Relaxed structures: NiAl

Films of NiAl with (001) faces were cut to different thicknesses. Each has the bulk's composition, and bare surfaces. The in-plane lattice was held at the bulk's, and all atoms relaxed.

The (001) surface of NiAl (P213), 4.6 Å film, relaxed in PBE (VASP):
8
Lattice="4.6258 0 0 0 4.6258 0 0 0 16.2761" pbc="T T F"
Al 3.03 1.72 6.632
Ni 3.94 4.027 6.776
Al 1.612 3.941 7.263
Ni 0.67 1.622 7.413
Ni 2.983 0.691 8.863
Al 3.925 2.997 9.014
Ni 1.627 2.912 9.5
Al 0.717 0.593 9.644

The (001) surface of NiAl (P213), 6.9 Å film, relaxed in PBE (VASP):
12
Lattice="4.6258 0 0 0 4.6258 0 0 0 18.5889" pbc="T T F"
Al 3.04 1.679 6.618
Ni 3.935 4 6.718
Al 1.602 3.893 7.317
Ni 0.692 1.59 7.454
Ni 2.958 0.65 8.879
Al 3.936 2.983 8.9
Al 0.69 0.67 9.689
Ni 1.668 2.963 9.71
Ni 3.934 3.903 11.135
Al 3.024 1.58 11.272
Ni 0.691 1.687 11.871
Al 1.585 3.992 11.971

The (001) surface of NiAl (P213), 9.3 Å film, relaxed in PBE (VASP):
16
Lattice="4.6258 0 0 0 4.6258 0 0 0 20.9018" pbc="T T F"
Al 3.033 1.731 6.62
Ni 3.926 4.043 6.714
Al 1.589 3.94 7.324
Ni 0.685 1.642 7.464
Ni 2.972 0.693 8.855
Al 3.933 3.038 8.903
Al 0.709 0.713 9.715
Ni 1.656 2.99 9.736
Al 3.022 1.6 11.187
Ni 3.969 3.948 11.165
Ni 0.659 1.62 12.047
Al 1.62 3.901 11.998
Ni 2.998 0.671 13.438
Al 3.902 2.998 13.577
Ni 1.613 2.895 14.187
Al 0.72 0.582 14.281
